Computed properties of PbBF4Cl (Pmn21)

This crystal was modelled from BaBF4Cl (Pmn21) by replacing Ba by Pb.

Method
VASP relaxed the cell in r2SCAN, with PBE PAW potentials (B, F, Cl, Pb_d), a 520 eV cutoff, Gaussian smearing of 0.02 eV. That geometry also served for the hybrid HSE06@PBE (GPAW). A copy was also relaxed with PBEsol (GPAW) and the machine-learned potential SevenNet-l3i5.

Computing times, on virtual CPUs of a shared server
Method | k-points | One run
r2SCAN (VASP) | 5×3×5 | not given
r2SCAN (GPAW) | 5×3×5 | 3.1 min on 4 CPUs
PBEsol (GPAW) | 5×3×5 | 2.2 min on 2 CPUs
r2SCAN+rVV10 (VASP) | 5×3×5 | not given
HSE06@PBE (GPAW) | 3×2×3 | 2 min on 4 CPUs
SevenNet-l3i5 | n/a | under 1 s on 1 CPU
One run is the wall time to compute the 14-atom cell from scratch, at fixed geometry with those k-points, plus any analysis of its bands, orbitals and charges, which differs between methods.

The HSE06@PBE k-mesh misses a band edge, which was reached by a step of 0.08 eV along the r2SCAN bands. Spin-orbit coupling is left out of the properties listed below, though the crystal holds Pb.

Structure
The crystal is orthorhombic, Pmn21 (No. 31), with a = 5.144 Å, b = 8.989 Å, c = 4.453 Å. Its sites are B 2a (0, 0.131, 0.888); F 2a (0, 0.136, 0.575), 4b (0.225, 0.208, 0.990), 2a (0, 0.987, 0.997); Cl 2a (0, 0.475, 0.476); Pb 2a (0, 0.695, 0.967). B has 4 F at 1.39 to 1.43 Å.

Properties
Band gap (eV): r2SCAN gives 4.90, HSE06@PBE gives 5.61, PBEsol gives 4.23
Formation energy (eV/atom): r2SCAN gives −2.653, PBEsol gives −2.444, SevenNet-l3i5 gives −2.480
Volume per atom (Å³): r2SCAN gives 14.71, PBEsol gives 14.58, SevenNet-l3i5 gives 15.90
Harmonic-mean electron mass (m_e): r2SCAN gives 0.673, PBEsol gives 0.655

In r2SCAN the gap is indirect; the valence edge is mainly Cl p; the conduction edge is mainly Pb p.

Stability
At 0 K, SevenNet-l3i5 finds a vibration that is very soft or unstable.